Relaxed structures: Cu2O

Biaxial strain was applied to Cu2O in the (110) plane. Positive strain is tensile. The atoms and the rest of the lattice relaxed, so that the only stress is the imposed one.

Cu2O (Pn-3m), +0.8% biaxial strain in the (110) plane, relaxed in PBE (VASP):
{"group": "Cmme", "cell": {"a": 6.008, "b": 6.142, "c": 4.343}, "sites": [["Cu", "4d", 0, 0, 0.5], ["Cu", "4e", 0.25, 0.25, 0], ["O", "4g", 0, 0.25, 0.7451]]}

Cu2O (Pn-3m), +1.6% biaxial strain in the (110) plane, relaxed in PBE (VASP):
{"group": "Cmme", "cell": {"a": 5.923, "b": 6.191, "c": 4.377}, "sites": [["Cu", "4d", 0, 0, 0.5], ["Cu", "4e", 0.25, 0.25, 0], ["O", "4g", 0, 0.25, 0.7404]]}

Cu2O (Pn-3m), +2.4% biaxial strain in the (110) plane, relaxed in PBE (VASP):
{"group": "Cmme", "cell": {"a": 5.839, "b": 6.239, "c": 4.412}, "sites": [["Cu", "4d", 0, 0, 0.5], ["Cu", "4e", 0.25, 0.25, 0], ["O", "4g", 0, 0.25, 0.736]]}

Cu2O (Pn-3m), +2.4% biaxial strain in the (110) plane, other dimensions held, relaxed in PBE (VASP):
{"group": "Cmme", "cell": {"a": 6.093, "b": 6.239, "c": 4.412}, "sites": [["Cu", "4d", 0, 0, 0.5], ["Cu", "4e", 0.25, 0.25, 0], ["O", "4g", 0, 0.25, 0.7451]]}
